PbGe5Si10 (P1)

This crystal was built from Sn3Si5 (Cm; itself made from Si by substitution) by replacing 83.3% of the Sn by Ge in an ordered pattern, then replacing Sn by Pb.

VASP relaxed the cell in PBEsol, with PBE PAW potentials (Si, Ge_d, Pb_d), a 520 eV cutoff, Gaussian smearing of 0.1 eV. That geometry also served for the hybrid HSE06@PBE (GPAW).

Computing times, on virtual CPUs of a shared server
Method | k-points | One run
PBEsol (VASP) | 5×5×5 | not given
HSE06@PBE (GPAW) | 3×3×3 | 4.4 min on 4 CPUs
One run is the wall time to compute the 16-atom cell from scratch, at fixed geometry with those k-points, plus any analysis of its bands, orbitals and charges, which differs between methods.

The HSE06@PBE k-mesh misses a band edge, which was reached by a step of 0.09 eV along the PBEsol bands. Spin-orbit coupling is left out of the properties listed below, though the crystal holds Pb.

The crystal is triclinic, P1 (No. 1), with a = 6.840 Å, b = 7.897 Å, c = 7.897 Å, α = 119.9°, β = 106.7°, γ = 90.1°. Its sites are Si (0.379, 0.042, 0.620), (0.381, 0.570, 0.147), (0.248, 0.876, 0.748), (0.248, 0.377, 0.248), (0.843, 0.308, 0.613), (0.871, 0.813, 0.123), (0.886, 0.812, 0.630), (0.879, 0.312, 0.129), (0.750, 0.124, 0.247), (0.755, 0.630, 0.751); Ge (0.376, 0.064, 0.121), (0.385, 0.579, 0.617), (0.248, 0.873, 0.251), (0.750, 0.119, 0.751), (0.754, 0.626, 0.256); Pb (0.246, 0.373, 0.749).

At 0 K, the machine-learned potential PET-MAD-S 1.6 finds no imaginary vibration in a supercell of 32 atoms. In PBEsol it is unstable against its elements.

Property | Method and value
Band gap (eV) | PBEsol gives 0.21, HSE06@PBE gives 0.81
Formation energy (eV/atom) | PBEsol gives 0.087
Volume per atom (Å³) | PBEsol gives 21.79

The tight-binding model GFN1-xTB has no result, as it failed a test of convergence.